Crystal record: SrCa3Ag6In2 (R3m)

This crystal was derived from Ca2Mg3Ga (R-3m) by replacing 25% of the Ca by Sr in an ordered pattern, then replacing Mg by Ag, then replacing Ga by In.

r2SCAN: meta-GGA DFT, gave the structure
HSE06: hybrid DFT, relaxed for itself
PBEsol: plane-wave DFT, relaxed for itself

Computing times, on virtual CPUs of a shared AMD EPYC server
Method | k-points | One run
r2SCAN | 6×6×6 | 2.7 min on 1 CPU
PBEsol | 6×6×6 | 80 s on 1 CPU
r2SCAN+SOC | 6×6×6 | 1.7 min on 4 CPUs
HSE06 | 6×6×6 | 68 s on 16 CPUs
One run is the wall time to compute the 12-atom cell from scratch, at fixed geometry with those k-points, plus any analysis of its bands, orbitals and charges, which differs between methods.

HSE06 tends to make a metal's bands too wide and its moments too large, so a GGA is often nearer to measurement. The density of states is a broadened average over interpolated bands, and can be 20% or more from the value at the Fermi level itself.

The crystal is trigonal (R3m). Its primitive cell in extended XYZ format, in Å:
12
Lattice="-5.8625 0 0 -2.9312 -5.077 0 2.9312 -1.6923 9.4559" pbc="T T T"
Ag -5.862 -1.698 2.335
Ag 0 -5.075 7.119
Ag -7.323 -4.228 2.335
Ag 1.464 -2.539 7.119
Ag -4.402 -4.228 2.335
Ag -1.464 -2.539 7.119
Sr -2.931 -5.077 5.357
Ca -2.931 -1.692 0.562
Ca -2.931 -5.077 8.937
Ca -2.931 -1.692 4.078
In -2.931 -1.692 9.456
In -5.862 -3.385 4.71

Property | Method and value
Formation energy (eV/atom) | r2SCAN gives −0.328, HSE06 gives −0.309, PBEsol gives −0.329
Volume per atom (Å³) | r2SCAN gives 23.45, HSE06 gives 24.21, PBEsol gives 22.63
Bulk modulus (GPa) | PBEsol gives 59
Density of states within 0.4 eV of E_F (states/eV per atom) | r2SCAN gives 0.47, HSE06 gives 0.42, PBEsol gives 0.49
Shear modulus (GPa) | PBEsol gives 23
Debye temperature from elasticity (K) | PBEsol gives 221

It has no band gap in r2SCAN. It has none in HSE06 either.

At 0 K, r2SCAN finds no imaginary vibration at the zone centre.